Magnetic moments of Cs3Cr2O2F7 (C2/c)

The starting structure is that of Cs3V2O2F7 (C2/c), with V replaced by Cr.

VASP relaxed the atoms and the lattice in PBE+U, with PBE PAW potentials (O, F, Cr_pv, Cs_sv), a 520 eV cutoff, Gaussian smearing of 0.05 eV, U = 3.7 eV on Cr d and 4×4×2 k-points along the computed cell's own vectors. r2SCAN was run once at that geometry, with no U, from the same starting spins. Its potential for Cr has the 3p shell in the core. The spins are collinear and spin–orbit coupling is left out, so no moment has an orbital part. An atom's moment is the part within a sphere round it, so the atoms' moments needn't add up to the cell's. In a test, such moments on V to Ni lay typically 0.2 to 0.4 μB from measured ordered moments. In a test, a search of spin orders like the one below ended with antiparallel spins for three in four known antiferromagnets, and with parallel ones for seven in eight ferromagnets.

Computing times, on virtual CPUs of a shared Intel Xeon server
Method | k-points | Work | Runs | Total CPU time
PBE+U (VASP) | 4×4×2 | 1 cell of 28 atoms, relaxed | 6 | 11 h
r2SCAN (VASP) | 4×4×2 | 1 cell of 28 atoms, fixed geometry | 1 | 3.9 h
A total includes any relaxation, mostly from another method's geometry, and further runs for band edges, spin states, other properties or references, whose cells and meshes can differ.

The PBE+U formation energy is against the pure elements, each relaxed by the same method but with no U on Cr. It includes the fitted corrections of Wang et al. (2021) that the Materials Project uses: −0.687 eV for each O, −0.462 eV for each F and −1.999 eV for each Cr. In a test on known compounds, such values lay typically 0.05 eV per atom from measured enthalpies, and over 0.18 in one case of ten. It doesn't show whether the crystal is stable against other compounds.

Net spin moment of the 28-atom cell: PBE+U gives 8.00 μB, r2SCAN gives 8.00 μB
Formation energy: PBE+U gives −2.725 eV/atom
Volume: PBE+U gives 19.54 Å³ per atom

In PBE+U the state given has parallel spins, and a gap at the computed k-points. Its spins started with sizes of 4 μB on Cr. The crystal was first relaxed from a start with parallel spins, and two other patterns of signs were then tried at that geometry. The first state is the one given. The nearest other had antiparallel spins that cancel, and lay within 1 meV per atom of Cr of it, above or below. So small a difference leaves the true order open. The relaxation kept the symmetry of the atoms and their starting spins. Any distortions of under 0.02 Å were then averaged out.

The crystal is monoclinic, C2/c (No. 15), with a = 6.422 Å, b = 11.114 Å, c = 15.334 Å, β = 90.6°. These and the sites are of the conventional cell, and the computed one has 28 atoms.

Element | Site | Position | Spin moment in PBE+U (μB) | Spin moment in r2SCAN (μB)
O | 8f | 0.2128, 0.0714, 0.3986 | −0.18 | −0.17
F | 8f | 0.3063, 0.4333, 0.2469 | 0.00 | 0.00
F | 4e | 0, 0.1345, 1/4 | 0.00 | 0.02
F | 8f | 0.2216, 0.0666, 0.0994 | 0.00 | 0.01
F | 8f | 0.0045, 0.1453, 0.5962 | 0.01 | 0.02
Cr | 8f | 0.0150, 0.0040, 0.3466 | 2.17 | 2.09
Cs | 4e | 0, 0.6681, 1/4 | 0.00 | 0.00
Cs | 8f | 0.0027, 0.3341, 0.4354 | 0.00 | 0.00